Relaxed structures: HCuOF

In HCuOF, one Cu atom in 8 was replaced by Zn or Ag. All runs used one cell of 32 atoms, in which the atoms and the lattice relaxed.

HCuOF (P21/c), spin-polarized, relaxed in HSE06:
{"group": "P2_1/c", "cell": {"a": 5.088, "b": 6.427, "c": 5.333, "beta": 113.82}, "sites": [["Cu", "4e", 0.0124, 0.122, 0.2414], ["F", "4e", 0.2689, 0.1145, 0.6244], ["H", "4e", 0.3825, 0.6371, 0.7478], ["O", "4e", 0.1712, 0.6378, 0.6622]]}

HCuOF (P21/c), spin-polarized, relaxed in PBEsol:
{"group": "P2_1/c", "cell": {"a": 5.025, "b": 6.339, "c": 5.345, "beta": 114.76}, "sites": [["Cu", "4e", 0.0104, 0.1213, 0.2419], ["F", "4e", 0.2834, 0.1104, 0.6274], ["H", "4e", 0.3914, 0.6356, 0.7549], ["O", "4e", 0.1674, 0.6394, 0.6609]]}

HCuOF (P21/c), spin-polarized, relaxed in r2SCAN:
{"group": "P2_1/c", "cell": {"a": 5.062, "b": 6.36, "c": 5.312, "beta": 113.8}, "sites": [["Cu", "4e", 0.0111, 0.1211, 0.2429], ["F", "4e", 0.2719, 0.1122, 0.6266], ["H", "4e", 0.3857, 0.6369, 0.7489], ["O", "4e", 0.1716, 0.6383, 0.661]]}

HCuOF (P21/c), spin-polarized, relaxed in r2SCAN+D4:
{"group": "P2_1/c", "cell": {"a": 5.043, "b": 6.329, "c": 5.299, "beta": 113.71}, "sites": [["Cu", "4e", 0.0105, 0.1209, 0.2426], ["F", "4e", 0.2724, 0.1125, 0.6269], ["H", "4e", 0.3877, 0.6369, 0.7494], ["O", "4e", 0.173, 0.6384, 0.6612]]}

Zn substituting for Cu in HCuOF (P21/c), 1 in 8, spin-polarized, relaxed in HSE06:
32
Lattice="2.9906 0.0052 4.8898 -0.0504 6.4325 0.0368 -7.1713 0.0862 4.9432" pbc="T T T"
Cu -0.509 5.611 1.207
Cu -0.618 2.406 1.28
O -1.611 4.065 1.626
F -2.164 0.732 1.869
F -0.069 5.554 3.12
O -0.497 2.301 3.235
H 0.397 2.301 3.638
Cu -1.655 0.825 3.737
H -4.696 2.435 3.698
Zn -1.556 4.055 3.665
H 1.514 5.504 3.724
H -3.626 5.676 3.798
O 2.409 5.531 4.12
O -2.732 5.661 4.205
F 1.902 2.447 4.293
F -3.102 2.696 4.297
F -6.074 4.036 5.555
F -1.009 4.045 5.589
O -6.65 0.929 5.745
O -1.566 0.982 5.713
H -0.671 0.956 6.121
H 0.481 4.079 6.105
H -5.756 0.937 6.156
Cu -2.664 2.541 6.208
H -4.588 4.153 6.206
Cu -2.593 5.741 6.151
O -3.696 4.167 6.624
F -4.246 0.853 6.786
F -2.108 5.803 8.015
O -2.596 2.417 8.186
Cu -3.603 4.076 8.59
Cu -3.745 0.867 8.655

Zn substituting for Cu in HCuOF (P21/c), 1 in 8, spin-polarized, relaxed in PBEsol:
32
Lattice="2.9064 0.0004 4.8323 -0.0508 6.3581 0.0313 -7.1281 0.0816 4.9819" pbc="T T T"
Cu -0.51 5.558 1.214
Cu -0.612 2.388 1.281
O -1.588 4.029 1.628
F -2.221 0.698 1.866
F -0.032 5.488 3.123
O -0.535 2.256 3.221
H 0.387 2.27 3.646
Cu -1.668 0.802 3.727
H -4.642 2.421 3.741
Zn -1.583 4 3.651
H 1.433 5.438 3.667
H -3.657 5.618 3.767
O 2.357 5.455 4.082
F 1.776 2.434 4.236
O -2.735 5.581 4.194
F -3.166 2.684 4.275
F -5.984 3.965 5.592
F -0.987 3.971 5.552
O -1.613 0.97 5.682
O -6.634 0.935 5.775
H 0.395 4.024 6.02
H -0.69 0.921 6.117
Cu -2.634 5.667 6.133
H -5.711 0.929 6.212
Cu -2.682 2.504 6.19
H -4.618 4.092 6.175
O -3.698 4.121 6.622
F -4.325 0.821 6.776
F -2.111 5.76 7.993
O -2.653 2.375 8.155
Cu -3.768 0.849 8.64
Cu -3.65 4.019 8.574

Zn substituting for Cu in HCuOF (P21/c), 1 in 8, spin-polarized, relaxed in r2SCAN:
32
Lattice="2.9843 0.0027 4.8768 -0.05 6.3621 0.0333 -7.134 0.0826 4.9165" pbc="T T T"
Cu -0.515 5.557 1.208
Cu -0.604 2.387 1.269
O -1.611 4.021 1.621
F -2.159 0.703 1.853
F -0.059 5.491 3.12
O -0.483 2.274 3.218
H 0.415 2.27 3.626
Cu -1.636 0.808 3.715
H -4.657 2.407 3.683
Zn -1.55 4.007 3.654
H 1.499 5.44 3.707
H -3.624 5.618 3.775
O 2.398 5.466 4.112
O -2.725 5.594 4.187
F 1.89 2.427 4.274
F -3.092 2.672 4.266
F -6.029 3.985 5.533
F -0.988 3.997 5.565
O -6.608 0.922 5.713
O -1.542 0.972 5.683
H -5.71 0.926 6.133
H -0.644 0.939 6.101
H 0.476 4.031 6.072
Cu -2.582 5.677 6.128
Cu -2.637 2.511 6.176
H -4.572 4.102 6.172
O -3.677 4.118 6.6
F -4.229 0.836 6.75
F -2.081 5.748 7.986
O -2.566 2.383 8.151
Cu -3.708 0.849 8.615
Cu -3.584 4.023 8.56

Zn substituting for Cu in HCuOF (P21/c), 1 in 8, spin-polarized, relaxed in r2SCAN+D4:
32
Lattice="2.9718 0.0019 4.8668 -0.0484 6.3351 0.0313 -7.1027 0.0792 4.9056" pbc="T T T"
Cu -0.513 5.535 1.204
Cu -0.597 2.377 1.266
O -1.607 4.004 1.616
F -2.152 0.697 1.845
F -0.052 5.467 3.116
O -0.476 2.264 3.213
H 0.423 2.26 3.622
Zn -1.544 3.987 3.643
Cu -1.626 0.802 3.707
H -4.626 2.396 3.676
H 1.484 5.419 3.696
H -3.615 5.592 3.762
O 2.383 5.444 4.101
O -2.717 5.567 4.175
F 1.878 2.415 4.262
F -3.084 2.654 4.253
F -5.999 3.968 5.523
F -0.982 3.978 5.555
O -6.572 0.916 5.701
O -1.529 0.965 5.672
H -5.674 0.92 6.121
H -0.63 0.93 6.09
H 0.467 4.012 6.056
Cu -2.57 5.65 6.113
Cu -2.624 2.497 6.163
H -4.561 4.081 6.155
O -3.666 4.098 6.584
F -4.212 0.831 6.732
F -2.067 5.72 7.969
O -2.548 2.37 8.134
Cu -3.57 4.003 8.541
Cu -3.689 0.842 8.597

Ag substituting for Cu in HCuOF (P21/c), 1 in 8, spin-polarized, relaxed in HSE06:
32
Lattice="2.9586 0.0168 4.8872 0.0095 6.5091 0.0168 -7.2573 0.0027 5.0404" pbc="T T T"
Cu -0.592 2.43 1.245
Cu -0.416 5.721 1.161
O -1.522 4.138 1.585
F -2.178 0.728 1.915
F 0.092 5.843 3.012
O -0.496 2.259 3.225
H 0.398 2.287 3.642
Ag -1.53 4.05 3.72
H 1.573 5.648 3.661
Cu -1.699 0.807 3.785
H -4.797 2.349 3.789
H -3.63 5.717 3.83
O 2.464 5.63 4.081
F 1.855 2.504 4.273
O -2.739 5.731 4.258
F -3.335 2.428 4.448
F -6.139 3.992 5.613
O -6.727 0.896 5.793
O -1.624 0.925 5.777
F -1.045 4.006 5.794
H 0.505 4.148 6.141
H -5.836 0.891 6.214
H -0.733 0.916 6.193
Cu -2.614 5.766 6.212
Cu -2.784 2.468 6.285
H -4.629 4.172 6.258
O -3.736 4.18 6.67
F -4.34 0.757 6.854
F -2.131 5.813 8.074
O -2.726 2.376 8.248
Cu -3.67 4.069 8.638
Cu -3.847 0.813 8.715

Ag substituting for Cu in HCuOF (P21/c), 1 in 8, spin-polarized, relaxed in PBEsol:
32
Lattice="2.8668 0.0243 4.8374 -0.0065 6.408 0.0366 -7.2327 0.0356 5.1101" pbc="T T T"
Cu -0.588 2.387 1.242
Cu -0.45 5.614 1.173
O -1.5 4.067 1.614
F -2.246 0.683 1.93
F 0.105 5.754 3.026
O -0.543 2.215 3.204
H 0.379 2.254 3.643
H 1.464 5.561 3.607
Cu -1.714 0.814 3.793
Ag -1.582 4.008 3.762
H -4.765 2.351 3.878
H -3.694 5.681 3.868
F 1.732 2.496 4.226
O -2.776 5.679 4.324
F -3.421 2.444 4.469
F -6.066 3.934 5.682
O -6.739 0.908 5.85
O -1.687 0.963 5.777
F -1.037 3.968 5.858
H 0.394 4.079 6.111
H -0.766 0.923 6.221
Cu -2.684 5.722 6.248
H -5.818 0.891 6.299
Cu -2.806 2.477 6.299
H -4.684 4.126 6.26
O -3.765 4.16 6.706
F -4.447 0.765 6.871
F -2.173 5.797 8.105
O -2.813 2.367 8.251
Cu -3.902 0.834 8.729
Cu -3.754 4.035 8.663
O -4.846 5.566 9.164

Ag substituting for Cu in HCuOF (P21/c), 1 in 8, spin-polarized, relaxed in r2SCAN:
32
Lattice="2.9469 0.0201 4.8767 0.0029 6.4312 0.0254 -7.2265 0.0166 5.0283" pbc="T T T"
Cu -0.574 2.405 1.234
Cu -0.434 5.654 1.167
O -1.515 4.087 1.583
F -2.175 0.699 1.905
F 0.093 5.779 3.017
O -0.48 2.217 3.206
H 0.418 2.247 3.631
Ag -1.536 4.007 3.738
H 1.546 5.579 3.651
Cu -1.678 0.8 3.771
H -4.766 2.335 3.789
H -3.646 5.676 3.834
O 2.441 5.56 4.08
F 1.847 2.491 4.255
O -2.755 5.689 4.275
F -3.336 2.415 4.436
F -6.105 3.941 5.607
O -6.693 0.897 5.773
O -1.609 0.935 5.76
F -1.035 3.97 5.833
H 0.491 4.1 6.128
H -5.799 0.888 6.205
H -0.715 0.919 6.188
H -4.628 4.134 6.239
Cu -2.619 5.719 6.214
Cu -2.762 2.461 6.265
O -3.733 4.148 6.662
F -4.338 0.757 6.832
F -2.127 5.774 8.071
O -2.709 2.36 8.224
Cu -3.67 4.029 8.626
Cu -3.824 0.815 8.688

Ag substituting for Cu in HCuOF (P21/c), 1 in 8, spin-polarized, relaxed in r2SCAN+D4:
32
Lattice="2.9353 0.0211 4.8658 0.0058 6.4054 0.0252 -7.1964 0.0133 5.016" pbc="T T T"
Cu -0.567 2.398 1.232
Cu -0.433 5.634 1.165
O -1.511 4.072 1.58
F -2.165 0.694 1.894
F 0.095 5.759 3.016
O -0.47 2.207 3.199
H 0.428 2.239 3.624
H 1.532 5.56 3.641
Ag -1.529 3.988 3.731
Cu -1.666 0.793 3.761
H -4.738 2.323 3.78
H -3.638 5.652 3.822
O 2.427 5.539 4.07
F 1.84 2.485 4.242
O -2.746 5.665 4.263
F -3.324 2.4 4.42
F -6.076 3.922 5.598
O -1.595 0.93 5.747
O -6.659 0.89 5.759
F -1.027 3.954 5.827
H 0.483 4.084 6.117
H -5.765 0.881 6.191
H -0.701 0.912 6.175
Cu -2.747 2.45 6.249
H -4.616 4.115 6.221
Cu -2.608 5.696 6.199
O -3.721 4.131 6.644
F -4.322 0.752 6.811
F -2.115 5.748 8.056
O -2.693 2.349 8.205
Cu -3.656 4.01 8.606
Cu -3.805 0.809 8.667
